Relaxed structures: ZnGeN2

In ZnGeN2, every Ge atom was replaced by Si or Sn. Each began in the structure of ZnGeN2, and the atoms and the lattice relaxed within its symmetry.

ZnGeN2 (R3m), relaxed in PBEsol+D3(BJ) (GPAW):
{"group": "R3m", "cell": {"a": 3.167, "c": 15.663}, "sites": [["Ge", "3a", 0, 0, 0.9444], ["N", "3a", 0, 0, 0.0586], ["N", "3a", 0, 0, 0.5655], ["Zn", "3a", 0, 0, 0.4342]]}

ZnSiN2 (R3m), relaxed in PBEsol+D3(BJ) (GPAW):
{"group": "R3m", "cell": {"a": 3.042, "c": 15.378}, "sites": [["N", "3a", 0, 0, 0.2651], ["N", "3a", 0, 0, 0.783], ["Si", "3a", 0, 0, 0.8905], ["Zn", "3a", 0, 0, 0.3993]]}

ZnSnN2 (R3m), relaxed in PBEsol+D3(BJ) (GPAW):
{"group": "R3m", "cell": {"a": 3.355, "c": 16.219}, "sites": [["N", "3a", 0, 0, 0.2317], ["N", "3a", 0, 0, 0.7249], ["Sn", "3a", 0, 0, 0.108], ["Zn", "3a", 0, 0, 0.5975]]}

ZnSiN2 (R3m), held on the lattice of ZnGeN2, relaxed in PBEsol (VASP):
{"group": "R3m", "cell": {"a": 3.183, "c": 15.756}, "sites": [["N", "3a", 0, 0, 0.0524], ["N", "3a", 0, 0, 0.5721], ["Si", "3a", 0, 0, 0.9458], ["Zn", "3a", 0, 0, 0.4324]]}

ZnSiN2 (R3m), held on the lattice of ZnGeN2, relaxed in PBEsol+D3(BJ) (GPAW):
{"group": "R3m", "cell": {"a": 3.166, "c": 15.653}, "sites": [["N", "3a", 0, 0, 0.4285], ["N", "3a", 0, 0, 0.9472], ["Si", "3a", 0, 0, 0.0545], ["Zn", "3a", 0, 0, 0.567]]}
